Relaxed structures: InAlPSb

One point defect at a time was put into InAlPSb: P-on-Al antisite; Sb vacancy. The perfect cell has 36 atoms. Its lattice was held, and the atoms relaxed.

A neutral P-on-Al antisite in InAlPSb (P3m1), 36-atom cell, spin-polarized, relaxed in r2SCAN (VASP):
{"group": "R3m", "cell": {"a": 12.787, "c": 20.981}, "sites": [["Al", "3a", 0, 0, 0.3846], ["Al", "3a", 0, 0, 0.7195], ["Al", "18c", 0.001, 0.3319, 0.385], ["In", "9b", 0.2214, 0.1107, 0.5663], ["In", "9b", 0.2214, 0.4428, 0.5682], ["In", "9b", 0.2221, 0.111, 0.2323], ["P", "3a", 0, 0, 0.0505], ["P", "3a", 0, 0, 0.2714], ["P", "3a", 0, 0, 0.6064], ["P", "3a", 0, 0, 0.9413], ["P", "18c", 0.0006, 0.3348, 0.9389], ["Sb", "9b", 0.2203, 0.4407, 0.7632], ["Sb", "9b", 0.2213, 0.1107, 0.4313], ["Sb", "9b", 0.2215, 0.1108, 0.7661]]}

A neutral P-on-Al antisite in InAlPSb (P3m1), 36-atom cell, spin-polarized, relaxed in PBEsol (VASP):
{"group": "R3m", "cell": {"a": 12.743, "c": 20.902}, "sites": [["Al", "3a", 0, 0, 0.3841], ["Al", "3a", 0, 0, 0.7197], ["Al", "18c", 0.0017, 0.3316, 0.3849], ["In", "9b", 0.2211, 0.1106, 0.5664], ["In", "9b", 0.2215, 0.4429, 0.5695], ["In", "9b", 0.2219, 0.1109, 0.2316], ["P", "3a", 0, 0, 0.0514], ["P", "3a", 0, 0, 0.2703], ["P", "3a", 0, 0, 0.6063], ["P", "3a", 0, 0, 0.9427], ["P", "18c", 0.001, 0.3355, 0.9383], ["Sb", "9b", 0.2205, 0.441, 0.7623], ["Sb", "9b", 0.2209, 0.1104, 0.4316], ["Sb", "9b", 0.221, 0.1105, 0.7673]]}

A neutral Sb vacancy in InAlPSb (P3m1), 36-atom cell, relaxed in r2SCAN (VASP):
{"group": "R3m", "cell": {"a": 12.787, "c": 20.981}, "sites": [["Al", "9b", 0.0902, 0.1804, 0.9421], ["Al", "9b", 0.1073, 0.5536, 0.9424], ["Al", "9b", 0.1088, 0.5544, 0.2728], ["In", "3a", 0, 0, 0.1506], ["In", "3a", 0, 0, 0.4545], ["In", "3a", 0, 0, 0.7823], ["In", "18c", 0.001, 0.3292, 0.7871], ["P", "9b", 0.1053, 0.5526, 0.8286], ["P", "9b", 0.108, 0.2159, 0.8294], ["P", "9b", 0.11, 0.555, 0.1593], ["Sb", "3a", 0, 0, 0.3187], ["Sb", "3a", 0, 0, 0.6489], ["Sb", "18c", 0.0013, 0.3231, 0.9853]]}

A neutral Sb vacancy in InAlPSb (P3m1), 36-atom cell, relaxed in PBEsol (VASP):
{"group": "R3m", "cell": {"a": 12.743, "c": 20.902}, "sites": [["Al", "9b", 0.0869, 0.1739, 0.9425], ["Al", "9b", 0.1064, 0.5532, 0.9427], ["Al", "9b", 0.1081, 0.5541, 0.2726], ["In", "3a", 0, 0, 0.1535], ["In", "3a", 0, 0, 0.4545], ["In", "3a", 0, 0, 0.7817], ["In", "18c", 0.0013, 0.3289, 0.787], ["P", "9b", 0.1045, 0.5522, 0.8284], ["P", "9b", 0.1076, 0.2152, 0.8295], ["P", "9b", 0.1098, 0.5549, 0.1585], ["Sb", "3a", 0, 0, 0.3186], ["Sb", "3a", 0, 0, 0.6484], ["Sb", "18c", 0.0021, 0.3216, 0.9853]]}
